Relaxed structures: SrNbO3

The crystal structure of SrNbO3 at 5 GPa was changed from Pm-3m to Imma, I4/mcm or Cmcm. The composition was held, and the atoms and the lattice relaxed at 5 GPa within each structure's symmetry.

SrNbO3 (Imma), at 5 GPa, relaxed in PBE:
{"group": "Imma", "cell": {"a": 5.671, "b": 8.008, "c": 5.707}, "sites": [["Nb", "4b", 0, 0, 0.5], ["O", "4e", 0, 0.25, 0.5485], ["O", "8g", 0.25, 0.0251, 0.25], ["Sr", "4e", 0, 0.25, 0.0026]]}

SrNbO3 (I4/mcm), at 5 GPa, relaxed in PBE:
{"group": "I4/mcm", "cell": {"a": 5.662, "c": 8.086}, "sites": [["Nb", "4c", 0, 0, 0], ["O", "4a", 0, 0, 0.25], ["O", "8h", 0.2159, 0.2841, 0.5], ["Sr", "4b", 0, 0.5, 0.25]]}

SrNbO3 (Cmcm), at 5 GPa, relaxed in PBE:
{"group": "Cmcm", "cell": {"a": 3.094, "b": 10.643, "c": 7.653}, "sites": [["Nb", "4a", 0, 0, 0], ["O", "4c", 0, 0.0544, 0.25], ["O", "8f", 0, 0.3711, 0.0518], ["Sr", "4c", 0, 0.2542, 0.75]]}
